Crystal record: MgLa2FeO6 (C2/m)

The starting structure is Materials Project mp-1272866.

VASP relaxed the cell in r2SCAN, with PBE PAW potentials (O, Mg, Fe, La), a 520 eV cutoff, Gaussian smearing of 0.1 eV. That geometry also served for PBEsol+SOC (VASP). A copy was also relaxed with PBEsol (VASP).

Computing times, on virtual CPUs of a shared Intel Xeon server
Method | k-points | One run
r2SCAN (VASP) | 8×8×7 | not given
r2SCAN (GPAW) | 8×8×7 | 22 min on 8 CPUs
PBEsol (VASP) | 8×8×7 | not given
PBEsol+SOC (VASP) | 8×8×7 | not given
SCAN (VASP) | 8×8×7 | not given
MS-B86bl (VASP) | 8×8×7 | not given
HSE06 (VASP) | 4×4×4 | not given
One run is the wall time to compute the 10-atom cell from scratch, at fixed geometry with those k-points, plus any analysis of its bands, orbitals and charges, which differs between methods.

r2SCAN often misses the gap of magnetic compounds like this one. The density of states is a broadened average over interpolated bands, and can be 20% or more from the value at the Fermi level itself. The spins were started parallel, and another order may lie lower. A review of the runs doubts the band gap and density of states from r2SCAN (VASP), as the run may have ended in a false, metastable or unconverged electronic or spin state.

data_MgLa2FeO6
_symmetry_space_group_name_H-M 'C2/m'
_symmetry_Int_Tables_number 12
_cell_length_a 9.415
_cell_length_b 5.43
_cell_length_c 5.505
_cell_angle_alpha 90
_cell_angle_beta 125.31
_cell_angle_gamma 90
loop_
_atom_site_label
_atom_site_fract_x
_atom_site_fract_y
_atom_site_fract_z
O1 0.0349 0.2573 0.2955
O2 0.2598 0 0.1944
Mg1 0 0 0
Fe1 0 0.5 0.5
La1 0.2488 0 0.7447

Formation energy (eV/atom): r2SCAN gives −3.003, PBEsol gives −2.814
Spin moment per atom (μB): r2SCAN gives 0.20, PBEsol gives 0.20, PBEsol+SOC gives 0.20
Volume per atom (Å³): r2SCAN gives 11.48, PBEsol gives 11.30
Density of states at E_F (states/eV per atom): r2SCAN gives 0.42, PBEsol gives 0.53, PBEsol+SOC gives 0.54

It has no band gap in r2SCAN, and the states at the Fermi level are mainly Fe d. In GPAW, r2SCAN converged to another spin state. The machine-learned potential PET-OMat-S disagrees on the volume per atom, giving 12.32 Å³. PBEsol+DMFT in the program w2dynamics has no result, as its Monte Carlo chains stayed in different states.

At 0 K, the machine-learned potential PET-OMat-S finds it unstable, with imaginary vibration in a supercell of 80 atoms (down to 54i cm⁻¹).